Relaxed structures: NaCeSe2

One point defect at a time was put into NaCeSe2: Na vacancy; Ce vacancy; Ce interstitial. The perfect cell has 28 atoms. Its lattice was held, and the atoms relaxed.

A neutral Na vacancy in NaCeSe2 (R-3m), 28-atom cell, spin-polarized, relaxed in PBEsol:
{"group": "R-3", "cell": {"a": 11.203, "c": 20.581}, "sites": [["Ce", "3b", 0, 0, 0.5], ["Ce", "18f", 0.0474, 0.8107, 0.1641], ["Na", "18f", 0.0497, 0.8091, 0.667], ["Se", "6c", 0, 0, 0.2436], ["Se", "18f", 0.0489, 0.8056, 0.9103], ["Se", "18f", 0.0494, 0.8112, 0.4217]]}

A neutral Ce vacancy in NaCeSe2 (R-3m), 28-atom cell, spin-polarized, relaxed in PBEsol:
{"group": "R-3", "cell": {"a": 11.203, "c": 20.581}, "sites": [["Ce", "18f", 0.0523, 0.8073, 0.167], ["Na", "3a", 0, 0, 0], ["Na", "18f", 0.0468, 0.818, 0.6626], ["Se", "6c", 0, 0, 0.241], ["Se", "18f", 0.0462, 0.8096, 0.9096], ["Se", "18f", 0.0512, 0.7939, 0.4207]]}
